Relaxed structures: BaSr3Te4

In BaSr3Te4, every Sr atom was replaced by Mg or Ca. Each began in the structure of BaSr3Te4, and the atoms and the lattice relaxed within its symmetry.

BaSr3Te4 (Pm-3m), relaxed in r2SCAN (VASP):
{"group": "Pm-3m", "cell": {"a": 6.811}, "sites": [["Ba", "1a", 0, 0, 0], ["Sr", "3c", 0, 0.5, 0.5], ["Te", "1b", 0.5, 0.5, 0.5], ["Te", "3d", 0, 0, 0.5]]}

BaSr3Te4 (Pm-3m), relaxed in vdW-DF-cx (VASP):
{"group": "Pm-3m", "cell": {"a": 6.725}, "sites": [["Ba", "1a", 0, 0, 0], ["Sr", "3c", 0, 0.5, 0.5], ["Te", "1b", 0.5, 0.5, 0.5], ["Te", "3d", 0, 0, 0.5]]}

BaSr3Te4 (Pm-3m), relaxed in MS2 (VASP):
{"group": "Pm-3m", "cell": {"a": 6.791}, "sites": [["Ba", "1a", 0, 0, 0], ["Sr", "3c", 0, 0.5, 0.5], ["Te", "1b", 0.5, 0.5, 0.5], ["Te", "3d", 0, 0, 0.5]]}

BaSr3Te4 (Pm-3m), relaxed in PBEsol+D3 (SIESTA):
{"group": "Pm-3m", "cell": {"a": 6.657}, "sites": [["Ba", "1a", 0, 0, 0], ["Sr", "3c", 0, 0.5, 0.5], ["Te", "1b", 0.5, 0.5, 0.5], ["Te", "3d", 0, 0, 0.5]]}

BaMg3Te4 (Pm-3m), unstable to distortion according to a learned potential, relaxed in PBEsol+D3 (SIESTA):
{"group": "Pm-3m", "cell": {"a": 6.273}, "sites": [["Ba", "1a", 0, 0, 0], ["Mg", "3c", 0, 0.5, 0.5], ["Te", "1b", 0.5, 0.5, 0.5], ["Te", "3d", 0, 0, 0.5]]}

BaCa3Te4 (Pm-3m), relaxed in PBEsol (Quantum ESPRESSO):
{"group": "Pm-3m", "cell": {"a": 6.503}, "sites": [["Ba", "1a", 0, 0, 0], ["Ca", "3c", 0, 0.5, 0.5], ["Te", "1b", 0.5, 0.5, 0.5], ["Te", "3d", 0, 0, 0.5]]}

BaCa3Te4 (Pm-3m), relaxed in vdW-DF-cx (VASP):
{"group": "Pm-3m", "cell": {"a": 6.518}, "sites": [["Ba", "1a", 0, 0, 0], ["Ca", "3c", 0, 0.5, 0.5], ["Te", "1b", 0.5, 0.5, 0.5], ["Te", "3d", 0, 0, 0.5]]}

BaCa3Te4 (Pm-3m), relaxed in MS2 (VASP):
{"group": "Pm-3m", "cell": {"a": 6.589}, "sites": [["Ba", "1a", 0, 0, 0], ["Ca", "3c", 0, 0.5, 0.5], ["Te", "1b", 0.5, 0.5, 0.5], ["Te", "3d", 0, 0, 0.5]]}

BaCa3Te4 (Pm-3m), relaxed in PBEsol+D3 (SIESTA):
{"group": "Pm-3m", "cell": {"a": 6.461}, "sites": [["Ba", "1a", 0, 0, 0], ["Ca", "3c", 0, 0.5, 0.5], ["Te", "1b", 0.5, 0.5, 0.5], ["Te", "3d", 0, 0, 0.5]]}

BaCa3Te4 (Pm-3m), held on the lattice of BaSr3Te4, relaxed in r2SCAN (VASP):
{"group": "Pm-3m", "cell": {"a": 6.811}, "sites": [["Ba", "1a", 0, 0, 0], ["Ca", "3c", 0, 0.5, 0.5], ["Te", "1b", 0.5, 0.5, 0.5], ["Te", "3d", 0, 0, 0.5]]}

BaCa3Te4 (Pm-3m), held on the lattice of BaSr3Te4, relaxed in PBEsol (Quantum ESPRESSO):
{"group": "Pm-3m", "cell": {"a": 6.706}, "sites": [["Ba", "1a", 0, 0, 0], ["Ca", "3c", 0, 0.5, 0.5], ["Te", "1b", 0.5, 0.5, 0.5], ["Te", "3d", 0, 0, 0.5]]}

BaCa3Te4 (Pm-3m), held on the lattice of BaSr3Te4, relaxed in PBEsol+D3 (SIESTA):
{"group": "Pm-3m", "cell": {"a": 6.657}, "sites": [["Ba", "1a", 0, 0, 0], ["Ca", "3c", 0, 0.5, 0.5], ["Te", "1b", 0.5, 0.5, 0.5], ["Te", "3d", 0, 0, 0.5]]}
